AlSb2GaN4 (I-4)

This crystal was built from In3GaN4 (I-42m; itself made from InN by substitution) by replacing 33.3% of the In by Al in an ordered pattern, then replacing In by Sb.

Method
r2SCAN: meta-GGA DFT (VASP), gave the structure
PBEsol: plane-wave DFT (VASP), relaxed for itself
PET-OMat-S: machine-learned potential, relaxed for itself
TASK: meta-GGA DFT (VASP), at the r2SCAN geometry

Computing times, on virtual CPUs of a shared Intel Xeon server
Method | k-points | One run
r2SCAN (VASP) | 11×11×11 | 4 min on 4 CPUs
PBEsol (VASP) | 11×11×11 | 2.6 min on 2 CPUs
revTPSS (VASP) | 11×11×11 | 5.4 min on 4 CPUs
TASK (VASP) | 11×11×11 | 2.9 min on 4 CPUs
HSE06 (VASP) | 6×6×6 | 80 min on 16 CPUs
PET-OMat-S | n/a | under 1 s on 1 CPU
One run is the wall time to compute the 8-atom cell from scratch, at fixed geometry with those k-points, plus any analysis of its bands, orbitals and charges, which differs between methods.

A machine-learned potential finds that this structure, once disturbed, distorts and gains at least 149 meV per atom. Optical values are for the mean permittivity over polarisations, from direct transitions, broadened by 0.1 eV or more, and lack excitons, local fields and phonons. They have a k-mesh of their own (16×16×16), which can leave them a few per cent off. Free electrons have Gaussian fillings of 0.2 eV here, and an assumed damping of 0.1 eV. In tests on known metals, the reflectance of orange or red light was typically 5 points off, but up to 30 in coloured ones such as copper and gold. In tests on known crystals, the index and extinction at 193 nm were typically 0.1 off, and at times 0.6. TASK is a meta-GGA for band gaps, whose exchange depends strongly on the kinetic energy density, with LDA correlation. The density of states is a broadened average over interpolated bands, and can be 20% or more from the value at the Fermi level itself.

Properties
Property | r2SCAN | PBEsol | PET-OMat-S | TASK
Formation energy (eV/atom) | 0.078 | 0.040 | 0.107 | n/a
Volume per atom (Å³) | 14.38 | 14.25 | 14.78 | n/a
Reflectance at 589 nm (%) | 33.5 | 34.5 | n/a | n/a
Refractive index at 589 nm | 1.88 | 1.69 | n/a | n/a
Extinction coefficient at 193 nm | 1.94 | 1.90 | n/a | n/a
Density of states at E_F (states/eV per atom) | 0.27 | 0.30 | n/a | 0.21

It has no band gap in r2SCAN.

Stability
At 0 K, PET-OMat-S finds it unstable, with imaginary vibration at the zone centre (down to 273i cm⁻¹). In r2SCAN it is unstable against its elements.

Structure
data_AlSb2GaN4
_symmetry_space_group_name_H-M 'I-4'
_symmetry_Int_Tables_number 82
_cell_length_a 4.991
_cell_length_b 4.991
_cell_length_c 9.24
_cell_angle_alpha 90
_cell_angle_beta 90
_cell_angle_gamma 90
loop_
_atom_site_label
_atom_site_fract_x
_atom_site_fract_y
_atom_site_fract_z
N1 0.3177 0.244 0.1274
Ga1 0 0 0.5
Al1 0.5 0 0.25
Sb1 0 0.5 0.25
Sb2 0 0 0